Relaxed structures: NiAuPd3In

In NiAuPd3In, every In atom was replaced by Al, Ga or Ag. Each began in the structure of NiAuPd3In, and the atoms and the lattice relaxed within its symmetry.

NiAuPd3In (P-6m2), unstable to distortion according to a learned potential, relaxed in optPBE-vdW (VASP):
{"group": "P-6m2", "cell": {"a": 4.552, "c": 5.447}, "sites": [["Au", "1f", "2/3", "1/3", 0.5], ["In", "1c", "1/3", "2/3", 0], ["Ni", "1e", "2/3", "1/3", 0], ["Pd", "1d", "1/3", "2/3", 0.5], ["Pd", "2g", 0, 0, 0.2484]]}

NiAuPd3Al (P-6m2), unstable to distortion according to a learned potential, relaxed in optPBE-vdW (VASP):
{"group": "P-6m2", "cell": {"a": 4.454, "c": 5.333}, "sites": [["Al", "1c", "1/3", "2/3", 0], ["Au", "1f", "2/3", "1/3", 0.5], ["Ni", "1e", "2/3", "1/3", 0], ["Pd", "1d", "1/3", "2/3", 0.5], ["Pd", "2g", 0, 0, 0.2443]]}

NiAuPd3Ga (P-6m2), unstable to distortion according to a learned potential, relaxed in PBEsol (VASP):
{"group": "P-6m2", "cell": {"a": 4.374, "c": 5.235}, "sites": [["Au", "1f", "2/3", "1/3", 0.5], ["Ga", "1c", "1/3", "2/3", 0], ["Ni", "1e", "2/3", "1/3", 0], ["Pd", "1d", "1/3", "2/3", 0.5], ["Pd", "2g", 0, 0, 0.2456]]}

NiAuPd3Ga (P-6m2), unstable to distortion according to a learned potential, relaxed in optPBE-vdW (VASP):
{"group": "P-6m2", "cell": {"a": 4.467, "c": 5.345}, "sites": [["Au", "1f", "2/3", "1/3", 0.5], ["Ga", "1c", "1/3", "2/3", 0], ["Ni", "1e", "2/3", "1/3", 0], ["Pd", "1d", "1/3", "2/3", 0.5], ["Pd", "2g", 0, 0, 0.2451]]}

NiAuPd3Ag (P-6m2), spin-polarized, unstable to distortion according to a learned potential, relaxed in PBEsol (VASP):
{"group": "P-6m2", "cell": {"a": 4.431, "c": 5.274}, "sites": [["Ag", "1c", "1/3", "2/3", 0], ["Au", "1f", "2/3", "1/3", 0.5], ["Ni", "1e", "2/3", "1/3", 0], ["Pd", "1d", "1/3", "2/3", 0.5], ["Pd", "2g", 0, 0, 0.2476]]}

NiAuPd3Ag (P-6m2), spin-polarized, unstable to distortion according to a learned potential, relaxed in optPBE-vdW (VASP):
{"group": "P-6m2", "cell": {"a": 4.533, "c": 5.391}, "sites": [["Ag", "1c", "1/3", "2/3", 0], ["Au", "1f", "2/3", "1/3", 0.5], ["Ni", "1e", "2/3", "1/3", 0], ["Pd", "1d", "1/3", "2/3", 0.5], ["Pd", "2g", 0, 0, 0.2475]]}

NiAuPd3Al (P-6m2), held on the lattice of NiAuPd3In, relaxed in r2SCAN (VASP):
{"group": "P-6m2", "cell": {"a": 4.492, "c": 5.381}, "sites": [["Al", "1c", "1/3", "2/3", 0], ["Au", "1f", "2/3", "1/3", 0.5], ["Ni", "1e", "2/3", "1/3", 0], ["Pd", "1d", "1/3", "2/3", 0.5], ["Pd", "2g", 0, 0, 0.2442]]}

NiAuPd3Al (P-6m2), held on the lattice of NiAuPd3In, relaxed in PBEsol (VASP):
{"group": "P-6m2", "cell": {"a": 4.454, "c": 5.333}, "sites": [["Al", "1c", "1/3", "2/3", 0], ["Au", "1f", "2/3", "1/3", 0.5], ["Ni", "1e", "2/3", "1/3", 0], ["Pd", "1d", "1/3", "2/3", 0.5], ["Pd", "2g", 0, 0, 0.2454]]}

NiAuPd3Al (P-6m2), held on the lattice of NiAuPd3In, relaxed in optPBE-vdW (VASP):
{"group": "P-6m2", "cell": {"a": 4.551, "c": 5.447}, "sites": [["Al", "1c", "1/3", "2/3", 0], ["Au", "1f", "2/3", "1/3", 0.5], ["Ni", "1e", "2/3", "1/3", 0], ["Pd", "1d", "1/3", "2/3", 0.5], ["Pd", "2g", 0, 0, 0.2442]]}
